Relaxed structures: AgF3

Films of AgF3 were cut with (001) or (100) faces. Each has the bulk's composition, and bare surfaces. The in-plane lattice was held at the bulk's, and all atoms relaxed.

AgF3 (Pnma), relaxed in PBEsol (GPAW):
{"group": "Pnma", "cell": {"a": 5.717, "b": 8.003, "c": 5.649}, "sites": [["Ag", "4a", 0, 0, 0], ["F", "4c", 0.0057, 0.25, 0.0644], ["F", "8d", 0.2292, 0.0312, 0.7289]]}

The (001) surface of AgF3 (Pnma), 8.4 Å film, relaxed in PBEsol (GPAW):
24
Lattice="5.7336 0 0 0 7.9782 0 0 0 21.1439" pbc="T T F"
F 1.547 0.309 6.54
F 1.547 3.68 6.54
F 2.857 5.984 7.234
Ag 2.973 3.996 7.709
Ag 2.973 7.972 7.709
F 3.36 1.995 7.923
F 4.53 4.373 8.795
F 4.53 7.595 8.795
F 1.596 4.185 9.507
F 1.596 7.782 9.507
F 5.721 1.995 10.137
Ag 0 0 10.572
Ag 0 3.989 10.572
F 0.013 5.984 11.007
F 4.138 0.196 11.637
F 4.138 3.793 11.637
F 1.204 0.383 12.349
F 1.204 3.606 12.349
F 2.374 5.984 13.221
Ag 2.761 0.007 13.435
Ag 2.761 3.983 13.435
F 2.876 1.995 13.91
F 4.187 4.298 14.604
F 4.187 7.669 14.604

The (100) surface of AgF3 (Pnma), 8.6 Å film, relaxed in PBEsol (GPAW):
24
Lattice="7.9782 0 0 0 5.6515 0 0 0 21.2641" pbc="T T F"
F 0.316 4.123 6.537
F 3.673 4.123 6.537
F 5.984 2.974 7.422
Ag 0.01 2.713 7.729
Ag 3.979 2.713 7.729
F 1.995 2.22 7.798
F 4.358 1.167 8.832
F 7.609 1.167 8.832
F 0.178 4.075 9.534
F 3.811 4.075 9.534
F 1.995 0.397 10.484
Ag 0 0 10.632
Ag 3.989 0 10.632
F 5.984 5.255 10.78
F 4.167 1.576 11.73
F 7.8 1.576 11.73
F 0.369 4.484 12.432
F 3.62 4.484 12.432
Ag 3.999 2.939 13.535
Ag 7.968 2.939 13.535
F 5.984 3.431 13.467
F 1.995 2.678 13.842
F 4.305 1.529 14.727
F 7.662 1.529 14.727
